Relaxed structures: Ge2STe

Biaxial strain was applied to Ge2STe in the (100) plane. Positive strain is tensile. Indices refer to the conventional cell of the ordered crystal (Cm). On the hexagonal axes of the simpler crystal in which S and Te aren't told apart, (100) is of the type {0001}. The atoms and the rest of the lattice relaxed, so that the only stress is the imposed one.

Ge2STe (Cm), +0.5% biaxial strain in the (100) plane, relaxed in PBEsol (Quantum ESPRESSO):
{"group": "Cm", "cell": {"a": 7.111, "b": 4.0, "c": 6.833, "beta": 109.52}, "sites": [["Ge", "2a", 0.0124, 0, 0.0252], ["Ge", "2a", 0.4986, 0, 0.4712], ["S", "2a", 0.2056, 0.5, 0.2401], ["Te", "2a", 0.2204, 0, 0.7425]]}

Ge2STe (Cm), +0.5% biaxial strain in the (100) plane, relaxed in LDA (VASP):
{"group": "Cm", "cell": {"a": 7.036, "b": 3.979, "c": 6.794, "beta": 109.62}, "sites": [["Ge", "2a", 0.0115, 0, 0.0253], ["Ge", "2a", 0.4975, 0, 0.4702], ["S", "2a", 0.2074, 0.5, 0.2407], ["Te", "2a", 0.2206, 0, 0.7427]]}

Ge2STe (Cm), +0.5% biaxial strain in the (100) plane, relaxed in HSE06 (VASP):
{"group": "Cm", "cell": {"a": 7.551, "b": 4.006, "c": 6.822, "beta": 108.45}, "sites": [["Ge", "2a", 0.0119, 0.5, 0.4776], ["Ge", "2a", 0.0198, 0, 0.0268], ["S", "2a", 0.1909, 0.5, 0.2341], ["Te", "2a", 0.2144, 0, 0.7406]]}

Ge2STe (Cm), +1% biaxial strain in the (100) plane, relaxed in PBEsol (Quantum ESPRESSO):
{"group": "Cm", "cell": {"a": 7.082, "b": 4.02, "c": 6.867, "beta": 109.75}, "sites": [["Ge", "2a", 0.0119, 0, 0.0244], ["Ge", "2a", 0.4985, 0, 0.4705], ["S", "2a", 0.206, 0.5, 0.241], ["Te", "2a", 0.2206, 0, 0.7431]]}

Ge2STe (Cm), +1% biaxial strain in the (100) plane, relaxed in LDA (VASP):
{"group": "Cm", "cell": {"a": 7.009, "b": 3.999, "c": 6.828, "beta": 109.84}, "sites": [["Ge", "2a", 0.0109, 0, 0.0242], ["Ge", "2a", 0.4972, 0, 0.4694], ["S", "2a", 0.2079, 0.5, 0.2418], ["Te", "2a", 0.221, 0, 0.7435]]}

Ge2STe (Cm), +1% biaxial strain in the (100) plane, relaxed in HSE06 (VASP):
{"group": "Cm", "cell": {"a": 7.502, "b": 4.026, "c": 6.856, "beta": 108.67}, "sites": [["Ge", "2a", 0.0116, 0.5, 0.4771], ["Ge", "2a", 0.0194, 0, 0.0264], ["S", "2a", 0.1914, 0.5, 0.2347], ["Te", "2a", 0.2146, 0, 0.7408]]}

Ge2STe (Cm), +1.5% biaxial strain in the (100) plane, relaxed in PBEsol (Quantum ESPRESSO):
{"group": "Cm", "cell": {"a": 7.053, "b": 4.04, "c": 6.901, "beta": 110.0}, "sites": [["Ge", "2a", 0.0112, 0, 0.0231], ["Ge", "2a", 0.4983, 0, 0.4694], ["S", "2a", 0.2066, 0.5, 0.2424], ["Te", "2a", 0.2209, 0, 0.744]]}

Ge2STe (Cm), +1.5% biaxial strain in the (100) plane, relaxed in LDA (VASP):
{"group": "Cm", "cell": {"a": 6.98, "b": 4.018, "c": 6.862, "beta": 110.08}, "sites": [["Ge", "2a", 0.0102, 0, 0.023], ["Ge", "2a", 0.4969, 0, 0.4683], ["S", "2a", 0.2086, 0.5, 0.2432], ["Te", "2a", 0.2213, 0, 0.7445]]}

Ge2STe (Cm), +1.5% biaxial strain in the (100) plane, relaxed in HSE06 (VASP):
{"group": "Cm", "cell": {"a": 7.459, "b": 4.046, "c": 6.89, "beta": 108.9}, "sites": [["Ge", "2a", 0.0113, 0.5, 0.4766], ["Ge", "2a", 0.019, 0, 0.026], ["S", "2a", 0.1919, 0.5, 0.2353], ["Te", "2a", 0.2148, 0, 0.7411]]}

Ge2STe (Cm), +1.5% biaxial strain in the (100) plane, other dimensions held, relaxed in PBEsol (Quantum ESPRESSO):
{"group": "Cm", "cell": {"a": 7.152, "b": 4.04, "c": 6.901, "beta": 109.59}, "sites": [["Ge", "2a", 0.001, 0.5, 0.4719], ["Ge", "2a", 0.0134, 0, 0.0248], ["S", "2a", 0.2032, 0.5, 0.2397], ["Te", "2a", 0.2194, 0, 0.7426]]}

Ge2STe (Cm), +1.5% biaxial strain in the (100) plane, other dimensions held, relaxed in LDA (VASP):
{"group": "Cm", "cell": {"a": 7.077, "b": 4.018, "c": 6.862, "beta": 109.67}, "sites": [["Ge", "2a", 0.0125, 0, 0.025], ["Ge", "2a", 0.4999, 0, 0.471], ["S", "2a", 0.205, 0.5, 0.2403], ["Te", "2a", 0.2196, 0, 0.7427]]}

Ge2STe (Cm), +1.5% biaxial strain in the (100) plane, other dimensions held, relaxed in HSE06 (VASP):
{"group": "Cm", "cell": {"a": 7.613, "b": 4.046, "c": 6.89, "beta": 108.48}, "sites": [["Ge", "2a", 0.0143, 0.5, 0.4785], ["Ge", "2a", 0.0207, 0, 0.0265], ["S", "2a", 0.1884, 0.5, 0.2335], ["Te", "2a", 0.2136, 0, 0.7405]]}
